Relaxed structures: InSbNi2O6

In InSbNi2O6, every Sb atom was replaced by P, As or Bi. Each began in the structure of InSbNi2O6, and the atoms and the lattice relaxed within its symmetry.

InSbNi2O6 (R3), spin-polarized, relaxed in r2SCAN:
{"group": "R3", "cell": {"a": 5.217, "c": 14.042}, "sites": [["In", "3a", 0, 0, 0.2051], ["Ni", "3a", 0, 0, 0.4939], ["Ni", "3a", 0, 0, 0.9993], ["O", "9b", 0.0164, 0.7171, 0.5998], ["O", "9b", 0.0241, 0.3481, 0.7609], ["Sb", "3a", 0, 0, 0.696]]}

InAsNi2O6 (R3), held on the lattice of InSbNi2O6, spin-polarized, relaxed in PBEsol:
{"group": "R3", "cell": {"a": 5.203, "c": 13.975}, "sites": [["As", "3a", 0, 0, 0.3062], ["In", "3a", 0, 0, 0.7932], ["Ni", "3a", 0, 0, 0.5056], ["Ni", "3a", 0, 0, 0.9971], ["O", "9b", 0.0268, 0.337, 0.9094], ["O", "9b", 0.0618, 0.6865, 0.0645]]}
